Relaxed structures: Ta2Co3NiSi6

Hydrostatic pressure was applied to Ta2Co3NiSi6. The atoms and the lattice relaxed at each pressure.

Ta2Co3NiSi6 (R3m), at 3 GPa, relaxed in r2SCAN (VASP):
{"group": "R3m", "cell": {"a": 3.81, "c": 38.936}, "sites": [["Co", "3a", 0, 0, 0.2531], ["Co", "3a", 0, 0, 0.5077], ["Co", "3a", 0, 0, 0.7421], ["Ni", "3a", 0, 0, 0.9972], ["Si", "3a", 0, 0, 0.0573], ["Si", "3a", 0, 0, 0.194], ["Si", "3a", 0, 0, 0.3108], ["Si", "3a", 0, 0, 0.5665], ["Si", "3a", 0, 0, 0.6839], ["Si", "3a", 0, 0, 0.9371], ["Ta", "3a", 0, 0, 0.4329], ["Ta", "3a", 0, 0, 0.8175]]}

Ta2Co3NiSi6 (R3m), at 3 GPa, relaxed in PBEsol (VASP):
{"group": "R3m", "cell": {"a": 3.805, "c": 38.799}, "sites": [["Co", "3a", 0, 0, 0.2576], ["Co", "3a", 0, 0, 0.4926], ["Co", "3a", 0, 0, 0.7471], ["Ni", "3a", 0, 0, 0.0027], ["Si", "3a", 0, 0, 0.063], ["Si", "3a", 0, 0, 0.3159], ["Si", "3a", 0, 0, 0.4338], ["Si", "3a", 0, 0, 0.6892], ["Si", "3a", 0, 0, 0.8065], ["Si", "3a", 0, 0, 0.9422], ["Ta", "3a", 0, 0, 0.183], ["Ta", "3a", 0, 0, 0.5666]]}

Ta2Co3NiSi6 (R3m), at 6 GPa, relaxed in r2SCAN (VASP):
{"group": "R3m", "cell": {"a": 3.79, "c": 38.777}, "sites": [["Co", "3a", 0, 0, 0.2531], ["Co", "3a", 0, 0, 0.5078], ["Co", "3a", 0, 0, 0.742], ["Ni", "3a", 0, 0, 0.9972], ["Si", "3a", 0, 0, 0.0572], ["Si", "3a", 0, 0, 0.1941], ["Si", "3a", 0, 0, 0.3108], ["Si", "3a", 0, 0, 0.5665], ["Si", "3a", 0, 0, 0.6839], ["Si", "3a", 0, 0, 0.9371], ["Ta", "3a", 0, 0, 0.433], ["Ta", "3a", 0, 0, 0.8174]]}

Ta2Co3NiSi6 (R3m), at 6 GPa, relaxed in PBEsol (VASP):
{"group": "R3m", "cell": {"a": 3.785, "c": 38.644}, "sites": [["Co", "3a", 0, 0, 0.2577], ["Co", "3a", 0, 0, 0.4925], ["Co", "3a", 0, 0, 0.747], ["Ni", "3a", 0, 0, 0.0027], ["Si", "3a", 0, 0, 0.0629], ["Si", "3a", 0, 0, 0.3159], ["Si", "3a", 0, 0, 0.4337], ["Si", "3a", 0, 0, 0.6892], ["Si", "3a", 0, 0, 0.8064], ["Si", "3a", 0, 0, 0.9423], ["Ta", "3a", 0, 0, 0.1831], ["Ta", "3a", 0, 0, 0.5665]]}

Ta2Co3NiSi6 (R3m), at 9 GPa, relaxed in r2SCAN (VASP):
{"group": "R3m", "cell": {"a": 3.771, "c": 38.63}, "sites": [["Co", "3a", 0, 0, 0.2532], ["Co", "3a", 0, 0, 0.5078], ["Co", "3a", 0, 0, 0.7419], ["Ni", "3a", 0, 0, 0.9971], ["Si", "3a", 0, 0, 0.0571], ["Si", "3a", 0, 0, 0.1942], ["Si", "3a", 0, 0, 0.3108], ["Si", "3a", 0, 0, 0.5665], ["Si", "3a", 0, 0, 0.6838], ["Si", "3a", 0, 0, 0.9372], ["Ta", "3a", 0, 0, 0.4331], ["Ta", "3a", 0, 0, 0.8173]]}

Ta2Co3NiSi6 (R3m), at 9 GPa, relaxed in PBEsol (VASP):
{"group": "R3m", "cell": {"a": 3.766, "c": 38.499}, "sites": [["Co", "3a", 0, 0, 0.253], ["Co", "3a", 0, 0, 0.5075], ["Co", "3a", 0, 0, 0.7423], ["Ni", "3a", 0, 0, 0.9972], ["Si", "3a", 0, 0, 0.0575], ["Si", "3a", 0, 0, 0.1937], ["Si", "3a", 0, 0, 0.3108], ["Si", "3a", 0, 0, 0.5663], ["Si", "3a", 0, 0, 0.6841], ["Si", "3a", 0, 0, 0.9371], ["Ta", "3a", 0, 0, 0.4336], ["Ta", "3a", 0, 0, 0.8168]]}

Ta2Co3NiSi6 (R3m), at 12 GPa, relaxed in r2SCAN (VASP):
{"group": "R3m", "cell": {"a": 3.754, "c": 38.491}, "sites": [["Co", "3a", 0, 0, 0.2532], ["Co", "3a", 0, 0, 0.5079], ["Co", "3a", 0, 0, 0.7419], ["Ni", "3a", 0, 0, 0.9971], ["Si", "3a", 0, 0, 0.057], ["Si", "3a", 0, 0, 0.1943], ["Si", "3a", 0, 0, 0.3108], ["Si", "3a", 0, 0, 0.5665], ["Si", "3a", 0, 0, 0.6838], ["Si", "3a", 0, 0, 0.9372], ["Ta", "3a", 0, 0, 0.4332], ["Ta", "3a", 0, 0, 0.8172]]}

Ta2Co3NiSi6 (R3m), at 12 GPa, relaxed in PBEsol (VASP):
{"group": "R3m", "cell": {"a": 3.748, "c": 38.361}, "sites": [["Co", "3a", 0, 0, 0.2578], ["Co", "3a", 0, 0, 0.4924], ["Co", "3a", 0, 0, 0.7469], ["Ni", "3a", 0, 0, 0.0028], ["Si", "3a", 0, 0, 0.0628], ["Si", "3a", 0, 0, 0.316], ["Si", "3a", 0, 0, 0.4337], ["Si", "3a", 0, 0, 0.6892], ["Si", "3a", 0, 0, 0.8062], ["Si", "3a", 0, 0, 0.9426], ["Ta", "3a", 0, 0, 0.1833], ["Ta", "3a", 0, 0, 0.5663]]}
